Relaxed structures: Ga4BP5

Hydrostatic pressure was applied to Ga4BP5. The atoms and the lattice relaxed at each pressure.

Ga4BP5 (R3m), relaxed in PBEsol:
{"group": "R3m", "cell": {"a": 3.723, "c": 45.915}, "sites": [["B", "3a", 0, 0, 0.5985], ["Ga", "3a", 0, 0, 0.204], ["Ga", "3a", 0, 0, 0.3986], ["Ga", "3a", 0, 0, 0.8013], ["Ga", "3a", 0, 0, 0.9958], ["P", "3a", 0, 0, 0.1531], ["P", "3a", 0, 0, 0.3476], ["P", "3a", 0, 0, 0.5559], ["P", "3a", 0, 0, 0.7504], ["P", "3a", 0, 0, 0.9447]]}

Ga4BP5 (R3m), relaxed in r2SCAN+D3(BJ):
{"group": "R3m", "cell": {"a": 3.721, "c": 45.819}, "sites": [["B", "3a", 0, 0, 0.5984], ["Ga", "3a", 0, 0, 0.2039], ["Ga", "3a", 0, 0, 0.3987], ["Ga", "3a", 0, 0, 0.8013], ["Ga", "3a", 0, 0, 0.996], ["P", "3a", 0, 0, 0.153], ["P", "3a", 0, 0, 0.3477], ["P", "3a", 0, 0, 0.5557], ["P", "3a", 0, 0, 0.7504], ["P", "3a", 0, 0, 0.9449]]}

Ga4BP5 (R3m), at 3 GPa, relaxed in HSE06:
{"group": "R3m", "cell": {"a": 3.701, "c": 45.719}, "sites": [["B", "3a", 0, 0, 0.5985], ["Ga", "3a", 0, 0, 0.204], ["Ga", "3a", 0, 0, 0.3985], ["Ga", "3a", 0, 0, 0.8013], ["Ga", "3a", 0, 0, 0.9958], ["P", "3a", 0, 0, 0.1532], ["P", "3a", 0, 0, 0.3476], ["P", "3a", 0, 0, 0.5559], ["P", "3a", 0, 0, 0.7504], ["P", "3a", 0, 0, 0.9447]]}

Ga4BP5 (R3m), at 3 GPa, relaxed in PBEsol:
{"group": "R3m", "cell": {"a": 3.683, "c": 45.52}, "sites": [["B", "3a", 0, 0, 0.4013], ["Ga", "3a", 0, 0, 0.0043], ["Ga", "3a", 0, 0, 0.1987], ["Ga", "3a", 0, 0, 0.6015], ["Ga", "3a", 0, 0, 0.796], ["P", "3a", 0, 0, 0.0554], ["P", "3a", 0, 0, 0.2496], ["P", "3a", 0, 0, 0.444], ["P", "3a", 0, 0, 0.6524], ["P", "3a", 0, 0, 0.8468]]}

Ga4BP5 (R3m), at 3 GPa, relaxed in r2SCAN:
{"group": "R3m", "cell": {"a": 3.699, "c": 45.604}, "sites": [["B", "3a", 0, 0, 0.4015], ["Ga", "3a", 0, 0, 0.004], ["Ga", "3a", 0, 0, 0.1987], ["Ga", "3a", 0, 0, 0.6014], ["Ga", "3a", 0, 0, 0.7961], ["P", "3a", 0, 0, 0.0551], ["P", "3a", 0, 0, 0.2496], ["P", "3a", 0, 0, 0.4443], ["P", "3a", 0, 0, 0.6523], ["P", "3a", 0, 0, 0.8469]]}

Ga4BP5 (R3m), at 3 GPa, relaxed in r2SCAN+D3(BJ):
{"group": "R3m", "cell": {"a": 3.683, "c": 45.441}, "sites": [["B", "3a", 0, 0, 0.4015], ["Ga", "3a", 0, 0, 0.0041], ["Ga", "3a", 0, 0, 0.1987], ["Ga", "3a", 0, 0, 0.6014], ["Ga", "3a", 0, 0, 0.7961], ["P", "3a", 0, 0, 0.0551], ["P", "3a", 0, 0, 0.2496], ["P", "3a", 0, 0, 0.4443], ["P", "3a", 0, 0, 0.6523], ["P", "3a", 0, 0, 0.8469]]}

Ga4BP5 (R3m), at 6 GPa, relaxed in HSE06:
{"group": "R3m", "cell": {"a": 3.666, "c": 45.379}, "sites": [["B", "3a", 0, 0, 0.5987], ["Ga", "3a", 0, 0, 0.204], ["Ga", "3a", 0, 0, 0.3985], ["Ga", "3a", 0, 0, 0.8012], ["Ga", "3a", 0, 0, 0.9957], ["P", "3a", 0, 0, 0.1532], ["P", "3a", 0, 0, 0.3476], ["P", "3a", 0, 0, 0.556], ["P", "3a", 0, 0, 0.7504], ["P", "3a", 0, 0, 0.9446]]}

Ga4BP5 (R3m), at 6 GPa, relaxed in PBEsol:
{"group": "R3m", "cell": {"a": 3.647, "c": 45.177}, "sites": [["B", "3a", 0, 0, 0.4011], ["Ga", "3a", 0, 0, 0.0044], ["Ga", "3a", 0, 0, 0.1988], ["Ga", "3a", 0, 0, 0.6016], ["Ga", "3a", 0, 0, 0.7961], ["P", "3a", 0, 0, 0.0554], ["P", "3a", 0, 0, 0.2496], ["P", "3a", 0, 0, 0.4439], ["P", "3a", 0, 0, 0.6524], ["P", "3a", 0, 0, 0.8468]]}

Ga4BP5 (R3m), at 6 GPa, relaxed in r2SCAN:
{"group": "R3m", "cell": {"a": 3.664, "c": 45.261}, "sites": [["B", "3a", 0, 0, 0.5987], ["Ga", "3a", 0, 0, 0.2038], ["Ga", "3a", 0, 0, 0.3985], ["Ga", "3a", 0, 0, 0.8012], ["Ga", "3a", 0, 0, 0.9959], ["P", "3a", 0, 0, 0.1531], ["P", "3a", 0, 0, 0.3477], ["P", "3a", 0, 0, 0.5558], ["P", "3a", 0, 0, 0.7504], ["P", "3a", 0, 0, 0.9448]]}

Ga4BP5 (R3m), at 6 GPa, relaxed in r2SCAN+D3(BJ):
{"group": "R3m", "cell": {"a": 3.649, "c": 45.109}, "sites": [["B", "3a", 0, 0, 0.4013], ["Ga", "3a", 0, 0, 0.0042], ["Ga", "3a", 0, 0, 0.1988], ["Ga", "3a", 0, 0, 0.6015], ["Ga", "3a", 0, 0, 0.7962], ["P", "3a", 0, 0, 0.0552], ["P", "3a", 0, 0, 0.2496], ["P", "3a", 0, 0, 0.4442], ["P", "3a", 0, 0, 0.6523], ["P", "3a", 0, 0, 0.8469]]}

Ga4BP5 (R3m), at 9 GPa, relaxed in HSE06:
{"group": "R3m", "cell": {"a": 3.635, "c": 45.079}, "sites": [["B", "3a", 0, 0, 0.4012], ["Ga", "3a", 0, 0, 0.0044], ["Ga", "3a", 0, 0, 0.1988], ["Ga", "3a", 0, 0, 0.6016], ["Ga", "3a", 0, 0, 0.7961], ["P", "3a", 0, 0, 0.0554], ["P", "3a", 0, 0, 0.2495], ["P", "3a", 0, 0, 0.4439], ["P", "3a", 0, 0, 0.6523], ["P", "3a", 0, 0, 0.8467]]}

Ga4BP5 (R3m), at 9 GPa, relaxed in PBEsol:
{"group": "R3m", "cell": {"a": 3.616, "c": 44.875}, "sites": [["B", "3a", 0, 0, 0.599], ["Ga", "3a", 0, 0, 0.2039], ["Ga", "3a", 0, 0, 0.3983], ["Ga", "3a", 0, 0, 0.8011], ["Ga", "3a", 0, 0, 0.9955], ["P", "3a", 0, 0, 0.1533], ["P", "3a", 0, 0, 0.3477], ["P", "3a", 0, 0, 0.5561], ["P", "3a", 0, 0, 0.7505], ["P", "3a", 0, 0, 0.9446]]}

Ga4BP5 (R3m), at 9 GPa, relaxed in r2SCAN:
{"group": "R3m", "cell": {"a": 3.633, "c": 44.957}, "sites": [["B", "3a", 0, 0, 0.5988], ["Ga", "3a", 0, 0, 0.2038], ["Ga", "3a", 0, 0, 0.3985], ["Ga", "3a", 0, 0, 0.8012], ["Ga", "3a", 0, 0, 0.9958], ["P", "3a", 0, 0, 0.1531], ["P", "3a", 0, 0, 0.3477], ["P", "3a", 0, 0, 0.5559], ["P", "3a", 0, 0, 0.7504], ["P", "3a", 0, 0, 0.9448]]}

Ga4BP5 (R3m), at 9 GPa, relaxed in r2SCAN+D3(BJ):
{"group": "R3m", "cell": {"a": 3.618, "c": 44.815}, "sites": [["B", "3a", 0, 0, 0.5989], ["Ga", "3a", 0, 0, 0.2038], ["Ga", "3a", 0, 0, 0.3984], ["Ga", "3a", 0, 0, 0.8011], ["Ga", "3a", 0, 0, 0.9957], ["P", "3a", 0, 0, 0.1532], ["P", "3a", 0, 0, 0.3477], ["P", "3a", 0, 0, 0.5559], ["P", "3a", 0, 0, 0.7505], ["P", "3a", 0, 0, 0.9448]]}
